Relaxed structures: In2CuSn

In In2CuSn, every Cu atom was replaced by Ni or Ag. Each began in the structure of In2CuSn, and the atoms and the lattice relaxed within its symmetry.

In2AgSn (P4/mmm), held on the lattice of In2CuSn, relaxed in PBE (Quantum ESPRESSO):
{"group": "P4/mmm", "cell": {"a": 3.231, "c": 8.55}, "sites": [["Ag", "1a", 0, 0, 0], ["In", "2h", 0.5, 0.5, 0.2221], ["Sn", "1b", 0, 0, 0.5]]}
